Orthorhombic MnFeIrSn from first principles

This crystal was modelled from MnCo2Sn (P4/mmm) by replacing 50% of the Co by Ru in an ordered pattern, then replacing Ru by Ir, then replacing Co by Fe.

The geometry is from PBEsol (our DFT code, 420 eV cutoff) under symmetry constraints. Values from the machine-learned potential MACE-MPA-0 and r2SCAN (our DFT code) follow a separate relaxation.

Computing times, on virtual CPUs of a shared AMD EPYC server
Method | k-points | One run
PBEsol (our DFT code) | 11×10×9 | 64 s on 1 CPU
r2SCAN (our DFT code) | 11×10×9 | 61 s on 1 CPU
MS-B86bl (VASP) | 11×10×9 | not given
MACE-MPA-0 | n/a | under 1 s on 1 CPU
PBEsol+DMFT (w2dynamics) | 12×12×12 | not given
One run is the wall time to compute the 4-atom cell from scratch, at fixed geometry with those k-points, plus any analysis of its bands, orbitals and charges, which differs between methods. DMFT's k-points and times are for primitive cells, which can have fewer atoms, and one run covers its bands and all the iterations of its loop.

The formation energy's elemental references include antiferromagnetic fcc Mn. The density of states is a broadened average over interpolated bands, and can be 20% or more from the value at the Fermi level itself. Bulk MnFeIrSn was computed with parallel spins. At its relaxed geometry under PBEsol, the lower of two antiparallel starts ends within 15 meV per magnetic atom, so the true order is left open.

The crystal is orthorhombic (Pmmm). Its primitive cell in fractional coordinates:
a, b, c = 3.774, 3.926, 3.888 Å; α, β, γ = 90°, 90°, 90°
Mn 0 0 0
Fe 0.5 0 0.5
Ir 0.5 0.5 0
Sn 0 0.5 0.5

At 0 K, PBEsol finds no imaginary vibration at the zone centre.

Property | Method and value
Formation energy (eV/atom) | PBEsol gives 0.005, MACE-MPA-0 gives −0.033, r2SCAN gives −0.130
Spin moment per atom (μB) | PBEsol gives 1.43, r2SCAN gives 1.62
Volume per atom (Å³) | PBEsol gives 14.40, MACE-MPA-0 gives 15.00, r2SCAN gives 15.10
Bulk modulus (GPa) | PBEsol gives 171, MACE-MPA-0 gives 159, r2SCAN gives 164
Density of states at E_F (states/eV per atom) | PBEsol gives 0.89, r2SCAN gives 0.47
Shear modulus (GPa) | PBEsol gives 75, MACE-MPA-0 gives 61, r2SCAN gives 70

It has no band gap in PBEsol, and the states at the Fermi level are mainly Fe d, Ir d and Mn d. mBEEF in the program VASP has no result, as it relaxes the parent to another structure. The hybrid HSE06 in our DFT code has no result, as it relaxes the parent to another structure. Dynamical mean-field theory (PBEsol+DMFT in w2dynamics; U = 6.6 eV and J = 0.82 eV on Fe d; U = 6 eV and J = 0.76 eV on Mn d) describes the paramagnet at 600 K. Such results depend on U and J. The paramagnet is a bad metal, in which d electrons of Mn scatter too strongly to form quasiparticles, so it has no mass enhancement. It has unscreened d moments of up to 3.3 μB.